Relaxed structures: Sn3Te2

In Sn3Te2, every Te atom was replaced by S or Se. Each began in the structure of Sn3Te2, and the atoms and the lattice relaxed within its symmetry.

Sn3S2 (P21/m), relaxed in PBE (Quantum ESPRESSO):
{"group": "P2_1/m", "cell": {"a": 7.738, "b": 4.067, "c": 8.847, "beta": 103.35}, "sites": [["S", "2e", 0.0318, 0.25, 0.6751], ["S", "2e", 0.4406, 0.75, 0.3132], ["Sn", "2e", 0.0564, 0.75, 0.8695], ["Sn", "2e", 0.282, 0.75, 0.5587], ["Sn", "2e", 0.3529, 0.25, 0.0963]]}

Sn3Se2 (P21/m), relaxed in PBE (Quantum ESPRESSO):
{"group": "P2_1/m", "cell": {"a": 7.938, "b": 4.161, "c": 9.151, "beta": 103.17}, "sites": [["Se", "2e", 0.0343, 0.25, 0.675], ["Se", "2e", 0.4383, 0.75, 0.3087], ["Sn", "2e", 0.0542, 0.75, 0.8779], ["Sn", "2e", 0.2877, 0.75, 0.5677], ["Sn", "2e", 0.3425, 0.25, 0.0822]]}

Sn3Se2 (P21/m), held on the lattice of Sn3Te2, relaxed in PBE (Quantum ESPRESSO):
{"group": "P2_1/m", "cell": {"a": 8.754, "b": 4.024, "c": 9.684, "beta": 103.23}, "sites": [["Se", "2e", 0.0597, 0.25, 0.6993], ["Se", "2e", 0.4652, 0.75, 0.3238], ["Sn", "2e", 0.1775, 0.75, 0.9019], ["Sn", "2e", 0.2528, 0.75, 0.5852], ["Sn", "2e", 0.4701, 0.25, 0.1326]]}
